Relaxed structures: CaF2

Shear strain was applied to CaF2 between [001] and [110]. The strain is the decrease of the right angle between them, in hundredths of a radian. Only the atoms relaxed in the strained cells.

CaF2 (Fm-3m), relaxed in revPBE (our DFT code):
{"group": "Fm-3m", "cell": {"a": 5.587}, "sites": [["Ca", "4a", 0, 0, 0], ["F", "8c", 0.25, 0.25, 0.25]]}

CaF2 (Fm-3m), +2.25% shear strain between [001] and [110], relaxed in PBEsol (Quantum ESPRESSO):
{"group": "C2/m", "cell": {"a": 6.566, "b": 3.831, "c": 3.832, "beta": 124.4}, "sites": [["Ca", "2a", 0, 0, 0], ["F", "4i", 0.2499, 0.5, 0.252]]}

CaF2 (Fm-3m), +2.25% shear strain between [001] and [110], relaxed in revPBE (our DFT code):
{"group": "C2/m", "cell": {"a": 6.771, "b": 3.951, "c": 3.951, "beta": 124.4}, "sites": [["Ca", "2a", 0, 0, 0], ["F", "4i", 0.2499, 0.5, 0.2512]]}

CaF2 (Fm-3m), +4.5% shear strain between [001] and [110], relaxed in PBEsol (Quantum ESPRESSO):
{"group": "C2/m", "cell": {"a": 6.495, "b": 3.831, "c": 3.832, "beta": 123.54}, "sites": [["Ca", "2a", 0, 0, 0], ["F", "4i", 0.2495, 0.5, 0.2538]]}

CaF2 (Fm-3m), +4.5% shear strain between [001] and [110], relaxed in revPBE (our DFT code):
{"group": "C2/m", "cell": {"a": 6.698, "b": 3.951, "c": 3.952, "beta": 123.54}, "sites": [["Ca", "2a", 0, 0, 0], ["F", "4i", 0.2495, 0.5, 0.2521]]}

CaF2 (Fm-3m), +4.5% shear strain between [001] and [110], relaxed in r2SCAN (our DFT code):
{"group": "C2/m", "cell": {"a": 6.52, "b": 3.846, "c": 3.847, "beta": 123.54}, "sites": [["Ca", "2a", 0, 0, 0], ["F", "4i", 0.2495, 0.5, 0.2539]]}

CaF2 (Fm-3m), +6.75% shear strain between [001] and [110], relaxed in PBEsol (Quantum ESPRESSO):
{"group": "C2/m", "cell": {"a": 6.425, "b": 3.831, "c": 3.833, "beta": 122.67}, "sites": [["Ca", "2a", 0, 0, 0], ["F", "4i", 0.2489, 0.5, 0.2553]]}

CaF2 (Fm-3m), +6.75% shear strain between [001] and [110], relaxed in revPBE (our DFT code):
{"group": "C2/m", "cell": {"a": 6.626, "b": 3.951, "c": 3.953, "beta": 122.67}, "sites": [["Ca", "2a", 0, 0, 0], ["F", "4i", 0.2489, 0.5, 0.2529]]}

CaF2 (Fm-3m), +6.75% shear strain between [001] and [110], relaxed in r2SCAN (our DFT code):
{"group": "C2/m", "cell": {"a": 6.45, "b": 3.846, "c": 3.848, "beta": 122.67}, "sites": [["Ca", "2a", 0, 0, 0], ["F", "4i", 0.2489, 0.5, 0.2556]]}
